Relaxed structures: Li4Nb3Mn3Te2O16

One point defect at a time was put into Li4Nb3Mn3Te2O16: Li vacancy (site 1 of 4); O vacancy (site 2 of 12). The perfect cell has 28 atoms. Its lattice was held, and the atoms relaxed.

A neutral Li vacancy (site 1 of 4) in Li4Nb3Mn3Te2O16 (Cm), 28-atom cell, spin-polarized, not the ground state, relaxed in r2SCAN:
27
Lattice="-6.0241 0 0 3.0121 -0.059 5.4801 0 10.4654 -0.0297" pbc="T T T"
Li 0 5.037 0.024
O -3.012 3.813 0.264
O -4.534 6.155 0.732
O -1.49 6.155 0.732
Mn -4.493 2.271 0.933
Mn -1.531 2.271 0.933
Te -3.012 5.241 1.527
Mn 0 7.421 1.727
O 0 1.031 1.845
O -3.012 1.313 2.015
O -4.414 3.55 2.845
O -1.61 3.55 2.845
O -1.477 8.326 2.857
O 1.477 8.326 2.857
Nb -3.012 2.515 3.51
Te 0 0.192 3.566
Li 0 4.214 3.758
O 0 6.221 3.796
O -3.012 6.223 4.033
Nb -1.488 7.434 4.42
Nb 1.488 7.434 4.42
O -1.463 1.073 4.473
O 1.463 1.073 4.473
O 0 8.381 5.273
O -3.012 3.103 5.398
O -3.012 8.449 5.364
Li -3.012 10.376 5.398

A neutral Li vacancy (site 1 of 4) in Li4Nb3Mn3Te2O16 (Cm), 28-atom cell, spin-polarized, not the ground state, relaxed in PBE:
27
Lattice="-6.0658 0 0 3.0329 -0.0436 5.5078 0 10.5536 0.0004" pbc="T T T"
Li 0 5.081 0.042
O -3.033 3.832 0.274
O -4.584 6.223 0.777
O -1.481 6.223 0.777
Mn -4.525 2.277 0.932
Mn -1.541 2.277 0.932
Te -3.033 5.274 1.566
Mn 0 7.516 1.749
O 0 1.032 1.836
O -3.033 1.348 2.011
O -4.438 3.603 2.883
O -1.628 3.603 2.883
O -1.457 8.42 2.893
O 1.457 8.42 2.893
Nb -3.033 2.544 3.53
Te 0 0.18 3.587
Li 0 4.262 3.797
O 0 6.281 3.87
O -3.033 6.3 4.042
O -1.488 1.077 4.504
O 1.488 1.077 4.504
Nb -1.494 7.508 4.465
Nb 1.494 7.508 4.465
O 0 8.477 5.314
O -3.033 3.132 5.438
O -3.033 8.534 5.403
Li -3.033 10.477 5.439

A neutral O vacancy (site 2 of 12) in Li4Nb3Mn3Te2O16 (Cm), 28-atom cell, spin-polarized, not the ground state, relaxed in r2SCAN:
27
Lattice="-6.0241 0 0 3.0121 -0.059 5.4801 0 10.4654 -0.0297" pbc="T T T"
Li 0 10.407 0.008
O -4.537 6.194 0.645
O -1.487 6.194 0.645
Mn -4.523 2.196 1.041
Mn -1.502 2.196 1.041
Te -3.012 5.14 1.324
Mn 0 7.42 1.758
Li -3.012 9.187 1.763
O 0 0.979 1.915
O -3.012 1.176 2.074
O -1.516 8.513 2.846
O 1.516 8.513 2.846
O -4.428 3.415 2.872
O -1.596 3.415 2.872
Li 0 4.389 3.412
Nb -3.012 2.45 3.586
O 0 6.303 3.625
Te 0 0.128 3.678
O -3.012 6.248 3.974
Nb -1.524 7.49 4.408
Nb 1.524 7.49 4.408
O -1.475 1.048 4.582
O 1.475 1.048 4.582
O 0 8.559 5.332
Li -3.012 5.036 5.407
O -3.012 3.096 5.459
O -3.012 8.489 5.455

A neutral O vacancy (site 2 of 12) in Li4Nb3Mn3Te2O16 (Cm), 28-atom cell, spin-polarized, not the ground state, relaxed in PBE:
27
Lattice="-6.0658 0 0 3.0329 -0.0436 5.5078 0 10.5536 0.0004" pbc="T T T"
O 0 8.61 0.004
Li 0 10.498 0.029
O -4.581 6.251 0.686
O -1.485 6.251 0.686
Mn -4.556 2.216 1.037
Mn -1.51 2.216 1.037
Te -3.033 5.165 1.369
Mn 0 7.5 1.798
Li -3.033 9.223 1.799
O 0 0.984 1.902
O -3.033 1.215 2.068
O -4.452 3.478 2.893
O -1.614 3.478 2.893
O -1.514 8.602 2.898
O 1.514 8.602 2.898
Li 0 4.443 3.425
Nb -3.033 2.481 3.595
Te 0 0.123 3.697
O 0 6.366 3.692
O -3.033 6.33 3.995
Nb -1.531 7.561 4.466
Nb 1.531 7.561 4.466
O -1.501 1.062 4.606
O 1.501 1.062 4.606
Li -3.033 5.095 5.447
O 0 8.648 5.384
O -3.033 3.131 5.487
